Pb2Lu2Se5 (P-3m1)

This crystal was derived from Pb2Bi2Se5 (P-3m1) by replacing Bi by Lu.

How was it computed?
rVV10: plane-wave DFT, gave the structure
HSE06: hybrid DFT, at the rVV10 geometry
r2SCAN+rVV10: meta-GGA DFT, relaxed for itself

Computing times, on virtual CPUs of a shared Intel Xeon (Granite Rapids) server
Method | k-points | One run
rVV10 | 7×7×2 | 88 s on 1 CPU
r2SCAN+rVV10 | 7×7×2 | 62 s on 1 CPU
HSE06 | 4×4×1 | 2.7 min on 1 CPU
One run is the wall time to compute the 9-atom cell from scratch, at fixed geometry with those k-points, plus any analysis of its bands, orbitals and charges, which differs between methods.

Spin-orbit coupling is left out of the properties listed below, though the crystal holds Pb. The geometry comes from the rVV10 functional, which tends to make lattice constants too large, by up to about 3%.

Where are the atoms?
The crystal is trigonal (P-3m1). Its primitive cell in fractional coordinates:
a, b, c = 4.201, 4.201, 16.973 Å; α, β, γ = 90°, 90°, 120°
Se 0.6667 0.3333 0.5915
Se 0.3333 0.6667 0.7742
Se 0.6667 0.3333 0.2258
Se 0 0 0
Se 0.3333 0.6667 0.4085
Pb 0.3333 0.6667 0.1114
Pb 0.6667 0.3333 0.8886
Lu 0 0 0.6679
Lu 0 0 0.3321

Lu has 6 Se at 2.75 to 3.02 Å; Pb has 6 Se at 3.08 to 3.11 Å.

What does the calculation predict?
Property | rVV10 | HSE06 | r2SCAN+rVV10
Band gap (eV) | 0.66 | 1.19 | 0.95
Formation energy (eV/atom) | −1.175 | n/a | −1.395
Volume per atom (Å³) | 28.83 | n/a | 27.76
Harmonic-mean electron mass (m_e) | 0.944 | n/a | 0.989
Harmonic-mean hole mass (m_e) | 0.34 | n/a | 0.40

In rVV10 the gap is indirect; the valence edge is mainly Se p.